Relaxed structures: Hf3ZrS5Se3

Sheets with different numbers of layers were taken from layered Hf3ZrS5Se3, stacked as in the bulk. Each sheet stands free in vacuum, and its atoms and in-plane lattice relaxed.

Hf3ZrS5Se3 (Pm), relaxed in r2SCAN+D3(BJ) (VASP):
{"group": "Pm", "cell": {"a": 8.707, "b": 3.678, "c": 8.809, "beta": 93.22}, "sites": [["Hf", "1a", 0.5001, 0, 0.499], ["Hf", "1b", 0.2499, 0.5, 0.7491], ["Hf", "1b", 0.7498, 0.5, 0.2475], ["S", "1a", 0.0484, 0, 0.7155], ["S", "1a", 0.4508, 0, 0.7805], ["S", "1a", 0.5486, 0, 0.2173], ["S", "1a", 0.9495, 0, 0.2835], ["S", "1b", 0.7917, 0.5, 0.9656], ["Se", "1b", 0.2171, 0.5, 0.0462], ["Se", "1b", 0.283, 0.5, 0.4513], ["Se", "1b", 0.7166, 0.5, 0.547], ["Zr", "1a", 0.9947, 0, 0.9976]]}

Hf3ZrS5Se3 (Pm), relaxed in PBE+D3(BJ) (GPAW):
{"group": "Pm", "cell": {"a": 8.595, "b": 3.655, "c": 8.694, "beta": 93.96}, "sites": [["Hf", "1a", 0.5004, 0, 0.4996], ["Hf", "1b", 0.2505, 0.5, 0.7504], ["Hf", "1b", 0.7492, 0.5, 0.2465], ["S", "1a", 0.0441, 0, 0.7114], ["S", "1a", 0.4563, 0, 0.7864], ["S", "1a", 0.5432, 0, 0.2124], ["S", "1a", 0.954, 0, 0.2864], ["S", "1b", 0.788, 0.5, 0.9599], ["Se", "1b", 0.2201, 0.5, 0.0519], ["Se", "1b", 0.2779, 0.5, 0.4471], ["Se", "1b", 0.7226, 0.5, 0.5515], ["Zr", "1a", 0.9938, 0, 0.9966]]}

A sheet of Hf3ZrS5Se3 (Pm), 1 layer, relaxed in r2SCAN+D3(BJ) (VASP):
12
Lattice="12.7499 0 0 0 3.6867 0 0 0 16.2351" pbc="T T F"
Se 5.324 1.843 6.482
S 2.109 0 6.693
S 8.524 0 6.718
S 11.667 1.843 6.704
Hf 6.384 0 8.079
Zr 12.731 0 8.118
Hf 3.191 1.843 8.082
Hf 9.576 1.843 8.128
S 4.26 0 9.467
S 10.597 0 9.55
Se 1.098 1.843 9.731
Se 7.414 1.843 9.693

A sheet of Hf3ZrS5Se3 (Pm), 1 layer, relaxed in PBE+D3(BJ) (GPAW):
12
Lattice="12.6804 0 0 0 3.6708 0 0 0 16.2351" pbc="T T F"
Se 5.29 1.835 6.457
S 2.093 0 6.672
S 8.477 0 6.688
S 11.617 1.835 6.681
Hf 6.348 0 8.082
Zr 12.663 0 8.108
Hf 3.168 1.835 8.09
Hf 9.527 1.835 8.122
S 4.233 0 9.503
S 10.55 0 9.566
Se 7.379 1.835 9.724
Se 1.077 1.835 9.752

A sheet of Hf3ZrS5Se3 (Pm), 2 layers, relaxed in r2SCAN+D3(BJ) (VASP):
24
Lattice="12.7374 0 0 0 3.6829 0 0 0 22.1332" pbc="T T F"
Se 5.318 1.841 6.419
S 2.118 0 6.618
S 8.504 0 6.642
S 11.648 1.841 6.61
Hf 6.373 0 8.021
Zr 12.717 0 8.023
Hf 3.188 1.841 8.017
Hf 9.564 1.841 8.043
S 4.251 0 9.414
S 10.587 0 9.464
Se 1.085 1.841 9.638
Se 7.412 1.841 9.623
Se 11.619 1.841 12.491
S 5.214 1.841 12.644
S 2.065 0 12.688
S 8.429 0 12.67
Zr 6.283 0 14.056
Hf 12.679 0 14.081
Hf 3.132 1.841 14.086
Hf 9.488 1.841 14.081
S 4.157 0 15.501
S 10.553 0 15.469
Se 0.99 1.841 15.682
Se 7.375 1.841 15.691

A sheet of Hf3ZrS5Se3 (Pm), 2 layers, relaxed in PBE+D3(BJ) (GPAW):
24
Lattice="12.6588 0 0 0 3.6643 0 0 0 22.1332" pbc="T T F"
Se 5.279 1.832 6.455
S 11.588 1.832 6.645
S 2.102 0 6.658
S 8.449 0 6.671
Hf 6.331 0 8.088
Zr 12.639 0 8.074
Hf 3.164 1.832 8.087
Hf 9.508 1.832 8.097
S 4.221 0 9.513
S 10.533 0 9.541
Se 1.062 1.832 9.717
Se 7.373 1.832 9.714
Se 11.543 1.832 12.41
S 2.049 0 12.595
S 8.376 0 12.589
S 5.195 1.832 12.556
Zr 6.246 0 13.982
Hf 12.6 0 14.026
Hf 3.116 1.832 14.015
Hf 9.424 1.832 14.032
S 10.485 0 15.447
S 4.143 0 15.454
Se 0.995 1.832 15.655
Se 7.311 1.832 15.651
